Trigonal PbZn3Se3Te from first principles

This crystal was modelled from CdZn3Se3Te (P3m1; itself made from ZnSe by substitution) by replacing Cd by Pb.

r2SCAN: meta-GGA DFT (our DFT code), gave the structure
HSE06: hybrid DFT (VASP), at the r2SCAN geometry
PBEsol: plane-wave DFT (our DFT code), relaxed for itself

Computing times, on virtual CPUs of a shared AMD EPYC server
Method | k-points | One run
r2SCAN (our DFT code) | 7×7×2 | 52 s on 1 CPU
r2SCAN (GPAW) | 7×7×2 | not given
PBEsol (our DFT code) | 7×7×2 | 29 s on 1 CPU
r2SCAN+rVV10 (our DFT code) | 7×7×2 | 28 s on 1 CPU
HISS (our DFT code) | 5×5×2 | 66 s on 2 CPUs
HSE06 (VASP) | 5×5×2 | not given
One run is the wall time to compute the 8-atom cell from scratch, at fixed geometry with those k-points, plus any analysis of its bands, orbitals and charges, which differs between methods. Semilocal runs correct the energies, forces and stresses of HISS (our DFT code) and HSE06 (VASP) for a coarse k-mesh, and a single run's time leaves them out.

A machine-learned potential finds that this structure, once disturbed, distorts and gains at least 32 meV per atom. Spin-orbit coupling is left out of the properties listed below, though the crystal holds Pb and Te. The HSE06 k-mesh is coarse, which can put its gap about 0.1 eV off.

The crystal is trigonal (P3m1). Its primitive cell in POSCAR format:
PbZn3Se3Te
1.0
2.0424 3.5375 0
2.0424 -3.5375 0
0 0 -15.0619
Zn Se Pb Te
3 3 1 1
Direct
0.6667 0.3333 0.9971
0 0 0.2118
0 0 0.7825
0.6667 0.3333 0.1663
0.6667 0.3333 0.7331
0 0 0.951
0.6667 0.3333 0.5153
0 0 0.3929

Property | Method and value
Band gap (eV) | r2SCAN gives 0.89, HSE06 gives 1.24, PBEsol gives 0.56
Formation energy (eV/atom) | r2SCAN gives −0.632, PBEsol gives −0.465
Volume per atom (Å³) | r2SCAN gives 27.21, PBEsol gives 26.54
Harmonic-mean electron mass (m_e) | r2SCAN gives 0.893, HSE06 gives 0.872, PBEsol gives 0.749
Harmonic-mean hole mass (m_e) | r2SCAN gives 0.38, HSE06 gives 0.37, PBEsol gives 0.32
Highest TO phonon at Γ (cm⁻¹) | r2SCAN gives 207, PBEsol gives 212

In r2SCAN the gap is indirect; the valence edge is mainly Se p and Te p.

At 0 K, r2SCAN finds a vibration that is very soft or unstable.